Tetragonal Li2MoS4 from first principles

This crystal was modelled from Cu2WS4 (I-42m) by replacing Cu by Li, then replacing W by Mo.

Method
The geometry is from r2SCAN+rVV10 (VASP, 520 eV cutoff) under symmetry constraints. Single-point runs followed with the hybrid HSE06 (VASP) and the hybrid DD-RSH-CAM (VASP). Values from rev-vdW-DF2 (VASP) follow a separate relaxation.

Computing times, on virtual CPUs of a shared Intel Xeon server
Method | k-points | One run
r2SCAN+rVV10 (VASP) | 6×6×6 | not given
rev-vdW-DF2 (VASP) | 6×6×6 | not given
r2SCAN (GPAW) | 6×6×6 | 3.1 min on 2 CPUs
DD-RSH-CAM (VASP) | 3×3×3 | not given
HSE06 (VASP) | 3×3×3 | not given
One run is the wall time to compute the 7-atom cell from scratch, at fixed geometry with those k-points, plus any analysis of its bands, orbitals and charges, which differs between methods. One run of DD-RSH-CAM (VASP) leaves out the run for its permittivity.

The DD-RSH-CAM k-mesh misses a band edge, which was reached by a step of 0.54 eV along the r2SCAN+rVV10 bands. The formation energy's elemental references include the S8 molecule. DD-RSH-CAM is a range-separated dielectric-dependent hybrid on PBE, with full exact exchange at short range and a share 1/ε∞ at long range. Its range is here the published mean, and isn't fitted. By the cell's electronic permittivity in PBEsol, 1/ε∞ is 20.4%.

Structure
The crystal is tetragonal, I-42m (No. 121), with a = 6.026 Å, c = 9.134 Å. Its sites are S 8i (0.287, 0.287, 0.366); Li 4c (0, 1/2, 0); Mo 2a (0, 0, 0).

Properties
Property | r2SCAN+rVV10 | HSE06 | rev-vdW-DF2 | DD-RSH-CAM
Band gap (eV) | 1.55 | 2.14 | 1.28 | 2.81
Formation energy (eV/atom) | −0.984 | n/a | −0.914 | n/a
Volume per atom (Å³) | 23.69 | n/a | 23.72 | n/a
Harmonic-mean electron mass (m_e) | 0.711 | n/a | 0.701 | n/a
Harmonic-mean hole mass (m_e) | 1.42 | n/a | 1.40 | n/a

In r2SCAN+rVV10 the gap is indirect; the valence edge is mainly S p; the conduction edge is mainly Mo d. Local-orbital vdW-DF2 in the program SIESTA disagrees on the volume per atom, giving 25.85 Å³. LDA in the program GPAW disagrees on the volume per atom, giving 21.67 Å³.